Relaxed structures: Zr5Ru4Ni

Films of Zr5Ru4Ni with (110) faces were cut to different thicknesses. Each has the bulk's composition, and bare surfaces. The in-plane lattice was held at the bulk's, and all atoms relaxed.

Zr5Ru4Ni (P4/mmm), relaxed in PBEsol:
{"group": "P4/mmm", "cell": {"a": 3.217, "c": 16.136}, "sites": [["Ni", "1d", 0.5, 0.5, 0.5], ["Ru", "2h", 0.5, 0.5, 0.1009], ["Ru", "2h", 0.5, 0.5, 0.3021], ["Zr", "1a", 0, 0, 0], ["Zr", "2g", 0, 0, 0.2015], ["Zr", "2g", 0, 0, 0.4028]]}

The (110) surface of Zr5Ru4Ni (P4/mmm), 4.5 Å film, relaxed in r2SCAN:
20
Lattice="16.247 0 0 0 4.5907 0 0 0 15.2749" pbc="T T F"
Zr 0 2.295 6.48
Zr 3.226 2.295 6.484
Zr 6.422 2.295 6.493
Zr 9.825 2.295 6.493
Zr 13.021 2.295 6.484
Ru 1.616 0 6.686
Ru 4.886 0 6.69
Ru 11.361 0 6.69
Ru 14.631 0 6.686
Ni 8.123 0 6.903
Ni 8.123 2.295 8.372
Ru 1.616 2.295 8.589
Ru 4.886 2.295 8.585
Ru 11.361 2.295 8.585
Ru 14.631 2.295 8.589
Zr 0 0 8.795
Zr 3.226 0 8.79
Zr 6.422 0 8.782
Zr 9.825 0 8.782
Zr 13.021 0 8.79

The (110) surface of Zr5Ru4Ni (P4/mmm), 4.5 Å film, relaxed in PBEsol:
20
Lattice="16.1359 0 0 0 4.5493 0 0 0 15.2749" pbc="T T F"
Zr 0 2.275 6.483
Zr 3.205 2.275 6.489
Zr 6.382 2.275 6.496
Zr 9.754 2.275 6.496
Zr 12.931 2.275 6.489
Ru 1.604 0 6.696
Ru 4.853 0 6.7
Ru 11.283 0 6.7
Ru 14.531 0 6.696
Ni 8.068 0 6.901
Ni 8.068 2.275 8.374
Ru 1.604 2.275 8.578
Ru 4.853 2.275 8.575
Ru 11.283 2.275 8.575
Ru 14.531 2.275 8.578
Zr 0 0 8.792
Zr 3.205 0 8.786
Zr 6.382 0 8.779
Zr 9.754 0 8.779
Zr 12.931 0 8.786

The (110) surface of Zr5Ru4Ni (P4/mmm), 6.8 Å film, relaxed in r2SCAN:
30
Lattice="16.247 0 0 0 4.5907 0 0 0 17.5498" pbc="T T F"
Zr 0 2.295 6.428
Zr 3.248 2.295 6.444
Zr 6.469 2.295 6.447
Zr 9.778 2.295 6.447
Zr 12.999 2.295 6.444
Ru 1.631 0 6.628
Ru 14.616 0 6.628
Ru 4.928 0 6.655
Ni 8.123 0 6.727
Ru 11.319 0 6.655
Zr 0 0 8.775
Zr 3.25 0 8.775
Zr 6.502 0 8.775
Zr 9.745 0 8.775
Zr 12.997 0 8.775
Ru 1.641 2.295 8.775
Ru 4.938 2.295 8.775
Ni 8.123 2.295 8.775
Ru 11.309 2.295 8.775
Ru 14.606 2.295 8.775
Ni 8.123 0 10.823
Ru 1.631 0 10.922
Ru 4.928 0 10.895
Ru 11.319 0 10.895
Ru 14.616 0 10.922
Zr 0 2.295 11.122
Zr 3.248 2.295 11.106
Zr 6.469 2.295 11.103
Zr 9.778 2.295 11.103
Zr 12.999 2.295 11.106

The (110) surface of Zr5Ru4Ni (P4/mmm), 6.8 Å film, relaxed in PBEsol:
30
Lattice="16.1359 0 0 0 4.5493 0 0 0 17.5498" pbc="T T F"
Zr 0 2.275 6.448
Zr 3.229 2.275 6.465
Zr 6.428 2.275 6.468
Zr 9.707 2.275 6.468
Zr 12.907 2.275 6.465
Ru 1.617 0 6.643
Ru 14.519 0 6.643
Ru 4.886 0 6.669
Ni 8.068 0 6.745
Ru 11.25 0 6.669
Zr 0 0 8.775
Zr 3.225 0 8.775
Zr 6.458 0 8.775
Zr 9.678 0 8.775
Zr 12.911 0 8.775
Ru 1.626 2.275 8.775
Ru 4.893 2.275 8.775
Ni 8.068 2.275 8.775
Ru 11.243 2.275 8.775
Ru 14.51 2.275 8.775
Ni 8.068 0 10.805
Ru 1.617 0 10.907
Ru 4.886 0 10.881
Ru 11.25 0 10.881
Ru 14.519 0 10.907
Zr 0 2.275 11.102
Zr 3.229 2.275 11.085
Zr 6.428 2.275 11.082
Zr 9.707 2.275 11.082
Zr 12.907 2.275 11.085

The (110) surface of Zr5Ru4Ni (P4/mmm), 9.1 Å film, relaxed in r2SCAN:
40
Lattice="16.247 0 0 0 4.5907 0 0 0 19.8247" pbc="T T F"
Zr 0 2.295 6.411
Zr 3.247 2.295 6.411
Zr 6.464 2.295 6.388
Zr 9.783 2.295 6.388
Zr 13 2.295 6.411
Ru 1.635 0 6.649
Ru 14.612 0 6.649
Ru 4.93 0 6.669
Ni 8.123 0 6.72
Ru 11.317 0 6.669
Ni 8.123 2.295 8.437
Zr 0 0 8.744
Zr 3.263 0 8.746
Zr 6.526 0 8.748
Zr 9.721 0 8.748
Zr 12.984 0 8.746
Ru 1.645 2.295 8.742
Ru 4.943 2.295 8.744
Ru 11.304 2.295 8.744
Ru 14.602 2.295 8.742
Ru 1.645 0 11.082
Ru 4.943 0 11.081
Ru 11.304 0 11.081
Ru 14.602 0 11.082
Zr 0 2.295 11.081
Zr 3.263 2.295 11.079
Zr 6.526 2.295 11.076
Zr 9.721 2.295 11.076
Zr 12.984 2.295 11.079
Ni 8.123 0 11.388
Ni 8.123 2.295 13.104
Ru 1.635 2.295 13.176
Ru 4.93 2.295 13.156
Ru 11.317 2.295 13.156
Ru 14.612 2.295 13.176
Zr 0 0 13.414
Zr 3.247 0 13.414
Zr 6.464 0 13.437
Zr 9.783 0 13.437
Zr 13 0 13.414

The (110) surface of Zr5Ru4Ni (P4/mmm), 9.1 Å film, relaxed in PBEsol:
40
Lattice="16.1359 0 0 0 4.5493 0 0 0 19.8247" pbc="T T F"
Zr 0 2.275 6.438
Zr 3.223 2.275 6.443
Zr 6.419 2.275 6.422
Zr 9.717 2.275 6.422
Zr 12.912 2.275 6.443
Ru 1.622 0 6.671
Ru 4.895 0 6.694
Ru 11.241 0 6.694
Ru 14.514 0 6.671
Ni 8.068 0 6.752
Ni 8.068 2.275 8.463
Ru 1.631 2.275 8.749
Ru 14.505 2.275 8.749
Zr 0 0 8.756
Zr 3.238 0 8.758
Zr 6.481 0 8.766
Zr 9.655 0 8.766
Zr 12.898 0 8.758
Ru 4.9 2.275 8.753
Ru 11.236 2.275 8.753
Ru 1.631 0 11.076
Ru 4.9 0 11.072
Ru 11.236 0 11.072
Ru 14.505 0 11.076
Zr 0 2.275 11.069
Zr 3.238 2.275 11.067
Zr 6.481 2.275 11.058
Zr 9.655 2.275 11.058
Zr 12.898 2.275 11.067
Ni 8.068 0 11.361
Ru 4.895 2.275 13.131
Ni 8.068 2.275 13.072
Ru 11.241 2.275 13.131
Ru 1.622 2.275 13.154
Ru 14.514 2.275 13.154
Zr 0 0 13.386
Zr 3.223 0 13.381
Zr 6.419 0 13.402
Zr 9.717 0 13.402
Zr 12.912 0 13.381
